Relaxed structures: Ta2WMoSi8

Films of Ta2WMoSi8 with (010) faces were cut to different thicknesses. Each has the bulk's composition, and bare surfaces. Indices refer to the conventional cell of the ordered crystal (Cmm2). The in-plane lattice was held at the bulk's, and all atoms relaxed.

The (010) surface of Ta2WMoSi8 (Cmm2), 4.0 Å film, relaxed in PBE (GPAW):
12
Lattice="9.2094 0 0 0 4.6158 0 0 0 15.6793" pbc="T T F"
Si 4.658 0 6.602
Si 9.109 0 6.592
Si 2.245 2.308 6.606
Si 7.012 2.308 6.588
Ta 2.258 0 7.84
W 6.928 0 7.84
Ta 4.646 2.308 7.84
Mo 9.191 2.308 7.84
Si 4.658 0 9.077
Si 9.109 0 9.088
Si 2.245 2.308 9.073
Si 7.012 2.308 9.091

The (010) surface of Ta2WMoSi8 (Cmm2), 8.0 Å film, relaxed in PBE (GPAW):
24
Lattice="9.2094 0 0 0 4.6158 0 0 0 19.6919" pbc="T T F"
Si 7.032 2.308 6.609
Si 4.697 0 6.662
Si 9.097 0 6.654
Si 2.203 2.308 6.651
Ta 2.283 0 7.775
Ta 4.629 2.308 7.791
W 6.92 0 7.933
Mo 9.192 2.308 7.942
Si 4.613 0 9.215
Si 9.199 0 9.206
Si 2.287 2.308 9.206
Si 6.92 2.308 9.195
Si 2.287 0 10.486
Si 6.92 0 10.497
Si 4.613 2.308 10.477
Si 9.199 2.308 10.486
Mo 9.192 0 11.75
W 6.92 2.308 11.759
Ta 4.629 0 11.901
Ta 2.283 2.308 11.917
Si 2.203 0 13.041
Si 4.697 2.308 13.03
Si 9.097 2.308 13.037
Si 7.032 0 13.083

The (010) surface of Ta2WMoSi8 (Cmm2), 12.0 Å film, relaxed in PBE (GPAW):
36
Lattice="9.2094 0 0 0 4.6158 0 0 0 23.7045" pbc="T T F"
Si 4.719 0 6.647
Si 2.184 2.308 6.64
Si 7.053 2.308 6.625
Si 9.073 0 6.656
Ta 2.271 0 7.738
Ta 4.642 2.308 7.756
W 6.926 0 7.961
Mo 9.184 2.308 7.963
Si 0.007 0 9.212
Si 4.597 0 9.182
Si 2.3 2.308 9.175
Si 6.906 2.308 9.207
Si 2.271 0 10.492
Si 6.935 0 10.533
Si 4.629 2.308 10.491
Si 9.187 2.308 10.533
Mo 0.007 0 11.852
Ta 4.59 0 11.852
Ta 2.317 2.308 11.852
W 6.899 2.308 11.852
Si 2.271 0 13.213
Si 6.935 0 13.171
Si 4.629 2.308 13.213
Si 9.187 2.308 13.172
Si 0.007 0 14.492
Si 4.597 0 14.522
Si 2.3 2.308 14.53
Si 6.906 2.308 14.498
W 6.926 0 15.743
Mo 9.184 2.308 15.742
Ta 4.642 2.308 15.948
Ta 2.271 0 15.966
Si 9.073 0 17.048
Si 4.719 0 17.058
Si 2.184 2.308 17.065
Si 7.053 2.308 17.08
